Computed properties of ZrCr4N5 (R-3m)

This crystal was modelled from ZrTi4N5 (R-3m; itself made from TiN by substitution) by replacing Ti by Cr.

PBE: plane-wave DFT (VASP), gave the structure
MACE-MPA-0: machine-learned potential, relaxed for itself
r2SCAN: meta-GGA DFT (VASP), at the PBE geometry

Computing times, on virtual CPUs of a shared server
Method | k-points | One run
PBE (VASP) | 12×12×12 | 3 min on 12 CPUs
r2SCAN (VASP) | 12×12×12 | 10 min on 8 CPUs
MACE-MPA-0 | n/a | under 1 s on 1 CPU
One run is the wall time to compute the 10-atom cell from scratch, at fixed geometry with those k-points, plus any analysis of its bands, orbitals and charges, which differs between methods.

The density of states is a broadened average over interpolated bands, and can be 20% or more from the value at the Fermi level itself. The spins were started parallel, and another order may lie lower.

The crystal is trigonal (R-3m). Its primitive cell in extended XYZ format, in Å:
10
Lattice="-1.5224 0 2.6369 -1.5224 0 -2.6369 1.5224 -11.9806 0.879" pbc="T T T"
N -1.522 -8.315 0.879
N 0 -10.593 0
N -1.522 -1.388 0.879
N 0 -3.665 0
N 0 -5.99 1.758
Cr 0 -7.162 0
Cr 0 -9.538 1.758
Cr -1.522 -2.443 -0.879
Cr -1.522 -4.819 0.879
Zr 0 0 0

Property | PBE | MACE-MPA-0 | r2SCAN
Formation energy (eV/atom) | −0.615 | −0.642 | n/a
Spin moment per atom (μB) | 1.03 | n/a | 1.11
Volume per atom (Å³) | 9.62 | 9.45 | n/a
Bulk modulus (GPa) | n/a | 188 | n/a
Density of states at E_F (states/eV per atom) | 0.58 | n/a | 0.11

It has no band gap in PBE, and the states at the Fermi level are mainly Cr d. Local-orbital AM05 in the program SIESTA disagrees on the density of states at E_F, giving 0.76 states/eV per atom.

At 0 K, MACE-MPA-0 finds a vibration that is very soft or unstable.